Relaxed structures: Cs2Pb2Br5I

Biaxial strain was applied to Cs2Pb2Br5I in the (010) plane. Positive strain is tensile. Indices refer to the conventional cell of the ordered crystal (Cmmm). The atoms and the rest of the lattice relaxed, so that the only stress is the imposed one.

Cs2Pb2Br5I (Cmmm), -0.8% biaxial strain in the (010) plane, relaxed in PBEsol (VASP):
{"group": "Cmmm", "cell": {"a": 11.672, "b": 12.223, "c": 5.803}, "sites": [["Br", "2c", 0, 0.5, 0.5], ["Br", "4f", 0.25, 0.25, 0.5], ["Br", "4i", 0, 0.2799, 0], ["Cs", "4g", 0.2285, 0.5, 0], ["I", "2d", 0, 0, 0.5], ["Pb", "4j", 0, 0.2569, 0.5]]}

Cs2Pb2Br5I (Cmmm), +0.8% biaxial strain in the (010) plane, relaxed in PBEsol (VASP):
{"group": "Cmmm", "cell": {"a": 11.86, "b": 12.168, "c": 5.896}, "sites": [["Br", "2c", 0, 0.5, 0.5], ["Br", "4f", 0.25, 0.25, 0.5], ["Br", "4i", 0, 0.278, 0], ["Cs", "4g", 0.226, 0.5, 0], ["I", "2d", 0, 0, 0.5], ["Pb", "4j", 0, 0.2568, 0.5]]}

Cs2Pb2Br5I (Cmmm), +1.6% biaxial strain in the (010) plane, relaxed in PBEsol (VASP):
{"group": "Cmmm", "cell": {"a": 11.954, "b": 12.143, "c": 5.943}, "sites": [["Br", "2c", 0, 0.5, 0.5], ["Br", "4f", 0.25, 0.25, 0.5], ["Br", "4i", 0, 0.2775, 0], ["Cs", "4g", 0.2241, 0.5, 0], ["I", "2d", 0, 0, 0.5], ["Pb", "4j", 0, 0.2567, 0.5]]}

Cs2Pb2Br5I (Cmmm), +1.6% biaxial strain in the (010) plane, other dimensions held, relaxed in PBEsol (VASP):
{"group": "Cmmm", "cell": {"a": 11.954, "b": 12.194, "c": 5.943}, "sites": [["Br", "2c", 0, 0.5, 0.5], ["Br", "4f", 0.25, 0.25, 0.5], ["Br", "4i", 0, 0.2781, 0], ["Cs", "4g", 0.2232, 0.5, 0], ["I", "2d", 0, 0, 0.5], ["Pb", "4j", 0, 0.2566, 0.5]]}
